Crystal record: Ca2GeF8 (C2/m)

This crystal was derived from Sr2SiF8 (C2/m) by replacing Si by Ge, then replacing Sr by Ca.

How was it computed?
VASP relaxed the cell in r2SCAN, with PBE PAW potentials (F, Ca_sv, Ge_d), a 520 eV cutoff, Gaussian smearing of 0.02 eV. That geometry also served for G0W0@PBEsol (VASP). A copy was also relaxed with PBEsol (GPAW).

Computing times, on virtual CPUs of a shared AMD EPYC server
Method | k-points | One run
r2SCAN (VASP) | 5×5×6 | not given
PBEsol (GPAW) | 5×5×6 | 8.2 min on 2 CPUs
GLLB-SC (GPAW) | 5×5×6 | 12 min on 2 CPUs
HSE06 (VASP) | 3×3×3 | not given
G0W0@PBEsol (VASP) | 3×3×3 | not given
evGW0@r2SCAN (VASP) | 2×2×3 | not given
G0W0+BSE (VASP) | 3×3×4 | not given
One run is the wall time to compute the 11-atom cell from scratch, at fixed geometry with those k-points, plus any analysis of its bands, orbitals and charges, which differs between methods. The time of a method with +BSE in its name includes its semilocal bands and screening, but not the run whose gap it borrows.

The G0W0@PBEsol gap is rough, as its basis and k-mesh aren't fully converged.

What does the calculation predict?
Method | Band gap (eV) | Formation energy (eV/atom) | Volume per atom (Å³) | Harmonic-mean electron mass (m_e)
r2SCAN | 6.38 | −3.554 | 12.89 | 0.744
G0W0@PBEsol | 9.81 | n/a | n/a | n/a
PBEsol | 5.36 | −3.281 | 12.91 | 0.758

In r2SCAN the gap is direct; the valence edge is mainly F p; the conduction edge is mainly Ge s and F p. The self-consistent evGW0@r2SCAN in the program VASP gives a band gap of 10.80 eV. Excitons were added by the Bethe-Salpeter equation (G0W0+BSE, in VASP), on PBEsol bands moved rigidly to the gap of G0W0@PBEsol. In tests, such excitons' binding energies lay up to 35% above those of published calculations. The ions are held still. In a polar crystal their screening weakens the real binding, at times severalfold if it is well under 1 eV. The equation's k-mesh and limited bands can put its refractive index 5% off, or 10% near the absorption edge. Too narrow a borrowed gap puts the excitons too low by as much, and an index too high. In G0W0+BSE, the lowest direct exciton's binding energy is 2.09 eV, the lowest bright exciton's energy is 8.03 eV and the mean refractive index at 589 nm is 1.48. The binding energy counts from the smallest direct gap, and that exciton is dark or weak.

What is known of its stability?
At 0 K, the machine-learned potential PET-MAD-S 1.6 finds a vibration that is very soft or unstable.

Where are the atoms?
data_Ca2GeF8
_symmetry_space_group_name_H-M 'C2/m'
_symmetry_Int_Tables_number 12
_cell_length_a 9.376
_cell_length_b 7.149
_cell_length_c 4.485
_cell_angle_alpha 90
_cell_angle_beta 109.34
_cell_angle_gamma 90
loop_
_atom_site_label
_atom_site_fract_x
_atom_site_fract_y
_atom_site_fract_z
F1 0.1176 0 0.7638
F2 0.407 0 0.1933
F3 0.1242 0.1768 0.2513
Ge1 0 0 0
Ca1 0.34 0 0.645